Relaxed structures: InZnI3

In InZnI3, every In atom was replaced by Na, Au or Tl. Each began in the structure of InZnI3, and the atoms and the lattice relaxed within its symmetry.

InZnI3 (C2/m), relaxed in LDA (GPAW):
{"group": "C2/m", "cell": {"a": 12.903, "b": 10.135, "c": 5.29, "beta": 90.12}, "sites": [["I", "4i", 0.1093, 0, 0.2607], ["I", "8j", 0.1301, 0.299, 0.7357], ["In", "4i", 0.2123, 0.5, 0.1791], ["Zn", "4g", 0, 0.1738, 0]]}

NaZnI3 (C2/m), unstable to distortion according to a learned potential, relaxed in rev-vdW-DF2 (VASP):
{"group": "C2/m", "cell": {"a": 13.678, "b": 10.807, "c": 4.806, "beta": 91.32}, "sites": [["I", "4i", 0.1136, 0, 0.757], ["I", "8j", 0.1298, 0.3058, 0.2663], ["Na", "4i", 0.1875, 0.5, 0.7943], ["Zn", "4g", 0, 0.1731, 0]]}

AuZnI3 (C2/m), unstable to distortion according to a learned potential, relaxed in rev-vdW-DF2 (VASP) (doubtful: the cell's symmetry or starting geometry may have kept it from a lower structure):
{"group": "C2/m", "cell": {"a": 14.637, "b": 10.875, "c": 4.607, "beta": 107.95}, "sites": [["Au", "4i", 0.2157, 0.5, 0.2104], ["I", "4i", 0.1127, 0, 0.8868], ["I", "8j", 0.1231, 0.3153, 0.4245], ["Zn", "4g", 0, 0.1947, 0]]}

TlZnI3 (C2/m), relaxed in rev-vdW-DF2 (VASP):
{"group": "C2/m", "cell": {"a": 13.261, "b": 10.505, "c": 5.51, "beta": 90.2}, "sites": [["I", "4i", 0.1085, 0, 0.746], ["I", "8j", 0.1285, 0.2967, 0.2599], ["Tl", "4i", 0.2075, 0.5, 0.8027], ["Zn", "4g", 0, 0.1721, 0]]}

TlZnI3 (C2/m), relaxed in LDA (GPAW):
{"group": "C2/m", "cell": {"a": 13.005, "b": 10.155, "c": 5.271, "beta": 90.03}, "sites": [["I", "4i", 0.1083, 0, 0.7408], ["I", "8j", 0.1306, 0.2984, 0.2624], ["Tl", "4i", 0.2141, 0.5, 0.8012], ["Zn", "4g", 0, 0.174, 0]]}

AuZnI3 (C2/m), held on the lattice of InZnI3, relaxed in r2SCAN+rVV10 (VASP):
{"group": "C2/m", "cell": {"a": 13.006, "b": 10.445, "c": 5.618, "beta": 90.24}, "sites": [["Au", "4i", 0.0822, 0.5, 0.3134], ["I", "4i", 0.1228, 0, 0.7671], ["I", "8j", 0.1288, 0.2629, 0.2825], ["Zn", "4g", 0, 0.1543, 0]]}

AuZnI3 (C2/m), held on the lattice of InZnI3, relaxed in rev-vdW-DF2 (VASP):
{"group": "C2/m", "cell": {"a": 13.154, "b": 10.488, "c": 5.546, "beta": 90.13}, "sites": [["Au", "4i", 0.0844, 0.5, 0.3191], ["I", "4i", 0.1225, 0, 0.7638], ["I", "8j", 0.1307, 0.2623, 0.2848], ["Zn", "4g", 0, 0.1556, 0]]}
